Relaxed structures: YSi3

In YSi3, one Y atom in 8 (17-fold site) was replaced by Mn, Ru or In. All runs used one cell of 32 atoms, in which the atoms and the lattice relaxed.

Mn substituting for Y (17-fold site) in YSi3 (I4/mmm), 1 in 8, spin-polarized, relaxed in r2SCAN:
{"group": "P4mm", "cell": {"a": 7.178, "c": 10.84}, "sites": [["Mn", "1a", 0, 0, 0.8795], ["Si", "4d", 0.1758, 0.1758, 0.6123], ["Si", "4d", 0.1905, 0.1905, 0.3898], ["Si", "4d", 0.3127, 0.3127, 0.1078], ["Si", "4d", 0.314, 0.314, 0.8869], ["Si", "4e", 0, 0.3243, 0.9962], ["Si", "4f", 0.1715, 0.5, 0.4971], ["Y", "1a", 0, 0, 0.1744], ["Y", "1b", 0.5, 0.5, 0.3257], ["Y", "1b", 0.5, 0.5, 0.67], ["Y", "2c", 0, 0.5, 0.247], ["Y", "2c", 0, 0.5, 0.7481]]}

Mn substituting for Y (17-fold site) in YSi3 (I4/mmm), 1 in 8, spin-polarized, relaxed in PBEsol:
{"group": "P4mm", "cell": {"a": 7.105, "c": 10.683}, "sites": [["Mn", "1a", 0, 0, 0.8883], ["Si", "4d", 0.176, 0.176, 0.6176], ["Si", "4d", 0.1882, 0.1882, 0.3882], ["Si", "4d", 0.3117, 0.3117, 0.8818], ["Si", "4d", 0.3144, 0.3144, 0.1091], ["Si", "4e", 0, 0.3179, 0.9942], ["Si", "4f", 0.173, 0.5, 0.4975], ["Y", "1a", 0, 0, 0.1733], ["Y", "1b", 0.5, 0.5, 0.3269], ["Y", "1b", 0.5, 0.5, 0.6692], ["Y", "2c", 0, 0.5, 0.2462], ["Y", "2c", 0, 0.5, 0.7482]]}

Mn substituting for Y (17-fold site) in YSi3 (I4/mmm), 1 in 8, spin-polarized, relaxed in r2SCAN+rVV10:
{"group": "P4mm", "cell": {"a": 7.162, "c": 10.802}, "sites": [["Mn", "1a", 0, 0, 0.8772], ["Si", "4d", 0.1759, 0.1759, 0.6131], ["Si", "4d", 0.1901, 0.1901, 0.3896], ["Si", "4d", 0.3126, 0.3126, 0.1082], ["Si", "4d", 0.3141, 0.3141, 0.8865], ["Si", "4e", 0, 0.3238, 0.9959], ["Si", "4f", 0.1718, 0.5, 0.4973], ["Y", "1a", 0, 0, 0.1738], ["Y", "1b", 0.5, 0.5, 0.326], ["Y", "1b", 0.5, 0.5, 0.6698], ["Y", "2c", 0, 0.5, 0.2471], ["Y", "2c", 0, 0.5, 0.7482]]}

Mn substituting for Y (17-fold site) in YSi3 (I4/mmm), 1 in 8, spin-polarized, relaxed in HSE06:
{"group": "P4mm", "cell": {"a": 7.182, "c": 10.75}, "sites": [["Mn", "1a", 0, 0, 0.8582], ["Si", "4d", 0.1763, 0.1763, 0.6137], ["Si", "4d", 0.1885, 0.1885, 0.3895], ["Si", "4d", 0.3132, 0.3132, 0.1095], ["Si", "4d", 0.3163, 0.3163, 0.8873], ["Si", "4e", 0, 0.3266, 0.9969], ["Si", "4f", 0.1713, 0.5, 0.4978], ["Y", "1a", 0, 0, 0.172], ["Y", "1b", 0.5, 0.5, 0.327], ["Y", "1b", 0.5, 0.5, 0.6693], ["Y", "2c", 0, 0.5, 0.2484], ["Y", "2c", 0, 0.5, 0.7489]]}

Ru substituting for Y (17-fold site) in YSi3 (I4/mmm), 1 in 8, relaxed in r2SCAN:
{"group": "P4mm", "cell": {"a": 7.144, "c": 10.922}, "sites": [["Ru", "1a", 0, 0, 0.9144], ["Si", "4d", 0.1751, 0.1751, 0.6114], ["Si", "4d", 0.1921, 0.1921, 0.3902], ["Si", "4d", 0.3056, 0.3056, 0.8836], ["Si", "4d", 0.315, 0.315, 0.1046], ["Si", "4e", 0, 0.3173, 0.995], ["Si", "4f", 0.1715, 0.5, 0.4963], ["Y", "1a", 0, 0, 0.18], ["Y", "1b", 0.5, 0.5, 0.3264], ["Y", "1b", 0.5, 0.5, 0.6708], ["Y", "2c", 0, 0.5, 0.2444], ["Y", "2c", 0, 0.5, 0.7475]]}

Ru substituting for Y (17-fold site) in YSi3 (I4/mmm), 1 in 8, relaxed in PBEsol:
{"group": "P4mm", "cell": {"a": 7.096, "c": 10.715}, "sites": [["Ru", "1a", 0, 0, 0.9051], ["Si", "4d", 0.1751, 0.1751, 0.6177], ["Si", "4d", 0.1895, 0.1895, 0.3885], ["Si", "4d", 0.3094, 0.3094, 0.8798], ["Si", "4d", 0.3144, 0.3144, 0.1076], ["Si", "4e", 0, 0.3152, 0.9938], ["Si", "4f", 0.173, 0.5, 0.4967], ["Y", "1a", 0, 0, 0.1779], ["Y", "1b", 0.5, 0.5, 0.3267], ["Y", "1b", 0.5, 0.5, 0.6688], ["Y", "2c", 0, 0.5, 0.2448], ["Y", "2c", 0, 0.5, 0.7476]]}

Ru substituting for Y (17-fold site) in YSi3 (I4/mmm), 1 in 8, relaxed in r2SCAN+rVV10:
{"group": "P4mm", "cell": {"a": 7.129, "c": 10.879}, "sites": [["Ru", "1a", 0, 0, 0.9125], ["Si", "4d", 0.1752, 0.1752, 0.6125], ["Si", "4d", 0.1917, 0.1917, 0.39], ["Si", "4d", 0.3058, 0.3058, 0.8829], ["Si", "4d", 0.3147, 0.3147, 0.105], ["Si", "4e", 0, 0.317, 0.9948], ["Si", "4f", 0.1718, 0.5, 0.4965], ["Y", "1a", 0, 0, 0.1796], ["Y", "1b", 0.5, 0.5, 0.3264], ["Y", "1b", 0.5, 0.5, 0.6706], ["Y", "2c", 0, 0.5, 0.2446], ["Y", "2c", 0, 0.5, 0.7476]]}

Ru substituting for Y (17-fold site) in YSi3 (I4/mmm), 1 in 8, relaxed in HSE06:
{"group": "P4mm", "cell": {"a": 7.124, "c": 10.869}, "sites": [["Ru", "1a", 0, 0, 0.9141], ["Si", "4d", 0.1746, 0.1746, 0.6127], ["Si", "4d", 0.191, 0.191, 0.3901], ["Si", "4d", 0.3087, 0.3087, 0.8831], ["Si", "4d", 0.3153, 0.3153, 0.1053], ["Si", "4e", 0, 0.3165, 0.9946], ["Si", "4f", 0.1713, 0.5, 0.4959], ["Y", "1a", 0, 0, 0.1793], ["Y", "1b", 0.5, 0.5, 0.3266], ["Y", "1b", 0.5, 0.5, 0.6689], ["Y", "2c", 0, 0.5, 0.2443], ["Y", "2c", 0, 0.5, 0.7479]]}

In substituting for Y (17-fold site) in YSi3 (I4/mmm), 1 in 8, relaxed in r2SCAN:
{"group": "P4mm", "cell": {"a": 7.216, "c": 10.937}, "sites": [["In", "1a", 0, 0, 0.8516], ["Si", "4d", 0.1752, 0.1752, 0.6081], ["Si", "4d", 0.1904, 0.1904, 0.3882], ["Si", "4d", 0.3091, 0.3091, 0.1103], ["Si", "4d", 0.3216, 0.3216, 0.8925], ["Si", "4e", 0, 0.3323, 0.0016], ["Si", "4f", 0.1712, 0.5, 0.496], ["Y", "1a", 0, 0, 0.1725], ["Y", "1b", 0.5, 0.5, 0.3243], ["Y", "1b", 0.5, 0.5, 0.6682], ["Y", "2c", 0, 0.5, 0.2486], ["Y", "2c", 0, 0.5, 0.7495]]}

In substituting for Y (17-fold site) in YSi3 (I4/mmm), 1 in 8, relaxed in PBEsol:
{"group": "P4mm", "cell": {"a": 7.157, "c": 10.781}, "sites": [["In", "1a", 0, 0, 0.8483], ["Si", "4d", 0.1767, 0.1767, 0.6109], ["Si", "4d", 0.1879, 0.1879, 0.3855], ["Si", "4d", 0.3116, 0.3116, 0.1134], ["Si", "4d", 0.3204, 0.3204, 0.8899], ["Si", "4e", 0, 0.3302, 0.0011], ["Si", "4f", 0.1731, 0.5, 0.4967], ["Y", "1a", 0, 0, 0.1694], ["Y", "1b", 0.5, 0.5, 0.327], ["Y", "1b", 0.5, 0.5, 0.6684], ["Y", "2c", 0, 0.5, 0.2491], ["Y", "2c", 0, 0.5, 0.7493]]}

In substituting for Y (17-fold site) in YSi3 (I4/mmm), 1 in 8, relaxed in r2SCAN+rVV10:
{"group": "P4mm", "cell": {"a": 7.198, "c": 10.904}, "sites": [["In", "1a", 0, 0, 0.8511], ["Si", "4d", 0.1755, 0.1755, 0.6088], ["Si", "4d", 0.19, 0.19, 0.3879], ["Si", "4d", 0.3096, 0.3096, 0.1106], ["Si", "4d", 0.3211, 0.3211, 0.892], ["Si", "4e", 0, 0.3318, 0.0014], ["Si", "4f", 0.1716, 0.5, 0.4962], ["Y", "1a", 0, 0, 0.1719], ["Y", "1b", 0.5, 0.5, 0.3248], ["Y", "1b", 0.5, 0.5, 0.6685], ["Y", "2c", 0, 0.5, 0.2487], ["Y", "2c", 0, 0.5, 0.7494]]}

In substituting for Y (17-fold site) in YSi3 (I4/mmm), 1 in 8, relaxed in HSE06:
{"group": "P4mm", "cell": {"a": 7.197, "c": 10.9}, "sites": [["In", "1a", 0, 0, 0.8499], ["Si", "4d", 0.1752, 0.1752, 0.6088], ["Si", "4d", 0.1889, 0.1889, 0.3881], ["Si", "4d", 0.3113, 0.3113, 0.1106], ["Si", "4d", 0.3208, 0.3208, 0.892], ["Si", "4e", 0, 0.3322, 0.0017], ["Si", "4f", 0.1711, 0.5, 0.4959], ["Y", "1a", 0, 0, 0.1721], ["Y", "1b", 0.5, 0.5, 0.3254], ["Y", "1b", 0.5, 0.5, 0.6687], ["Y", "2c", 0, 0.5, 0.2486], ["Y", "2c", 0, 0.5, 0.7494]]}
